Relaxed structures: Sc3Ir2Zn

Films of Sc3Ir2Zn with (110) faces were cut to different thicknesses. Each has the bulk's composition, and bare surfaces. The in-plane lattice was held at the bulk's, and all atoms relaxed.

Sc3Ir2Zn (P4/mmm), relaxed in PBEsol:
{"group": "P4/mmm", "cell": {"a": 3.182, "c": 9.933}, "sites": [["Ir", "2h", 0.5, 0.5, 0.1648], ["Sc", "1a", 0, 0, 0], ["Sc", "2g", 0, 0, 0.3242], ["Zn", "1d", 0.5, 0.5, 0.5]]}

The (110) surface of Sc3Ir2Zn (P4/mmm), 4.5 Å film, relaxed in r2SCAN:
12
Lattice="10.0292 0 0 0 4.5315 0 0 0 15.2494" pbc="T T F"
Sc 0 2.266 6.44
Sc 3.078 2.266 6.446
Sc 6.951 2.266 6.446
Ir 1.606 0 6.648
Ir 8.423 0 6.648
Zn 5.015 0 6.826
Zn 5.015 2.266 8.424
Ir 1.606 2.266 8.601
Ir 8.423 2.266 8.601
Sc 0 0 8.809
Sc 3.078 0 8.804
Sc 6.951 0 8.804

The (110) surface of Sc3Ir2Zn (P4/mmm), 4.5 Å film, relaxed in PBEsol:
12
Lattice="9.9335 0 0 0 4.5002 0 0 0 15.2494" pbc="T T F"
Sc 0 2.25 6.442
Sc 3.057 2.25 6.446
Sc 6.876 2.25 6.446
Ir 1.595 0 6.662
Ir 8.339 0 6.662
Zn 4.967 0 6.824
Zn 4.967 2.25 8.425
Ir 1.595 2.25 8.587
Ir 8.339 2.25 8.587
Sc 0 0 8.808
Sc 3.057 0 8.803
Sc 6.876 0 8.803

The (110) surface of Sc3Ir2Zn (P4/mmm), 6.7 Å film, relaxed in r2SCAN:
18
Lattice="10.0292 0 0 0 4.5315 0 0 0 17.4988" pbc="T T F"
Sc 0 2.266 6.403
Sc 3.119 2.266 6.424
Sc 6.91 2.266 6.424
Ir 1.65 0 6.625
Zn 5.015 0 6.634
Ir 8.379 0 6.625
Sc 0 0 8.749
Sc 3.153 0 8.749
Sc 6.876 0 8.749
Ir 1.622 2.266 8.749
Zn 5.015 2.266 8.749
Ir 8.407 2.266 8.749
Ir 1.65 0 10.874
Zn 5.015 0 10.865
Ir 8.379 0 10.874
Sc 0 2.266 11.096
Sc 3.119 2.266 11.075
Sc 6.91 2.266 11.075

The (110) surface of Sc3Ir2Zn (P4/mmm), 6.7 Å film, relaxed in PBEsol:
18
Lattice="9.9335 0 0 0 4.5002 0 0 0 17.4988" pbc="T T F"
Sc 0 2.25 6.421
Sc 3.097 2.25 6.439
Sc 6.837 2.25 6.439
Ir 1.636 0 6.642
Zn 4.967 0 6.64
Ir 8.298 0 6.642
Sc 0 0 8.749
Sc 3.139 0 8.749
Sc 6.795 0 8.749
Ir 1.608 2.25 8.749
Zn 4.967 2.25 8.749
Ir 8.326 2.25 8.749
Ir 1.636 0 10.857
Zn 4.967 0 10.859
Ir 8.298 0 10.857
Sc 0 2.25 11.078
Sc 3.097 2.25 11.06
Sc 6.837 2.25 11.06

The (110) surface of Sc3Ir2Zn (P4/mmm), 9.0 Å film, relaxed in r2SCAN:
24
Lattice="10.0292 0 0 0 4.5315 0 0 0 19.7482" pbc="T T F"
Sc 0 2.266 6.387
Sc 3.101 2.266 6.354
Sc 6.928 2.266 6.354
Ir 1.646 0 6.632
Zn 5.015 0 6.625
Ir 8.383 0 6.632
Zn 5.015 2.266 8.497
Sc 0 0 8.738
Sc 3.199 0 8.741
Sc 6.83 0 8.741
Ir 1.651 2.266 8.712
Ir 8.379 2.266 8.712
Ir 1.651 0 11.037
Ir 8.379 0 11.037
Sc 0 2.266 11.01
Sc 3.199 2.266 11.007
Sc 6.83 2.266 11.007
Zn 5.015 0 11.251
Ir 1.646 2.266 13.116
Zn 5.015 2.266 13.123
Ir 8.383 2.266 13.116
Sc 0 0 13.361
Sc 3.101 0 13.394
Sc 6.928 0 13.394

The (110) surface of Sc3Ir2Zn (P4/mmm), 9.0 Å film, relaxed in PBEsol:
24
Lattice="9.9335 0 0 0 4.5002 0 0 0 19.7482" pbc="T T F"
Sc 0 2.25 6.413
Sc 3.081 2.25 6.383
Sc 6.853 2.25 6.383
Zn 4.967 0 6.641
Ir 1.632 0 6.661
Ir 8.302 0 6.661
Zn 4.967 2.25 8.532
Ir 1.637 2.25 8.718
Ir 8.297 2.25 8.718
Sc 0 0 8.752
Sc 3.183 0 8.754
Sc 6.751 0 8.754
Ir 1.637 0 11.03
Ir 8.297 0 11.03
Sc 0 2.25 10.996
Sc 3.183 2.25 10.994
Sc 6.751 2.25 10.994
Zn 4.967 0 11.216
Ir 1.632 2.25 13.087
Zn 4.967 2.25 13.108
Ir 8.302 2.25 13.087
Sc 0 0 13.335
Sc 3.081 0 13.365
Sc 6.853 0 13.365
